Relaxed structures: Ge5Si3

In Ge5Si3, every Ge atom was replaced by Sn or Pb. Each began in the structure of Ge5Si3, and the atoms and the lattice relaxed within its symmetry.

Ge5Si3 (P-4m2), relaxed in r2SCAN (VASP):
{"group": "P-4m2", "cell": {"a": 3.949, "c": 11.139}, "sites": [["Ge", "1a", 0, 0, 0], ["Ge", "2f", 0.5, 0.5, 0.2574], ["Ge", "2g", 0, 0.5, 0.8716], ["Si", "1d", 0, 0, 0.5], ["Si", "2g", 0, 0.5, 0.381]]}

Ge5Si3 (P-4m2), relaxed in PBEsol (GPAW):
{"group": "P-4m2", "cell": {"a": 3.957, "c": 11.144}, "sites": [["Ge", "1a", 0, 0, 0], ["Ge", "2f", 0.5, 0.5, 0.2576], ["Ge", "2g", 0, 0.5, 0.8714], ["Si", "1d", 0, 0, 0.5], ["Si", "2g", 0, 0.5, 0.3814]]}

Ge5Si3 (P-4m2), relaxed in WC (SIESTA):
{"group": "P-4m2", "cell": {"a": 3.979, "c": 11.214}, "sites": [["Ge", "1a", 0, 0, 0], ["Ge", "2f", 0.5, 0.5, 0.2584], ["Ge", "2g", 0, 0.5, 0.871], ["Si", "1d", 0, 0, 0.5], ["Si", "2g", 0, 0.5, 0.3818]]}

Sn5Si3 (P-4m2), relaxed in PBEsol (GPAW):
{"group": "P-4m2", "cell": {"a": 4.308, "c": 12.267}, "sites": [["Si", "1d", 0, 0, 0.5], ["Si", "2g", 0, 0.5, 0.403], ["Sn", "1a", 0, 0, 0], ["Sn", "2f", 0.5, 0.5, 0.2832], ["Sn", "2g", 0, 0.5, 0.8589]]}

Sn5Si3 (P-4m2), relaxed in WC (SIESTA):
{"group": "P-4m2", "cell": {"a": 4.336, "c": 12.36}, "sites": [["Si", "1d", 0, 0, 0.5], ["Si", "2g", 0, 0.5, 0.4032], ["Sn", "1a", 0, 0, 0], ["Sn", "2f", 0.5, 0.5, 0.2835], ["Sn", "2g", 0, 0.5, 0.8587]]}
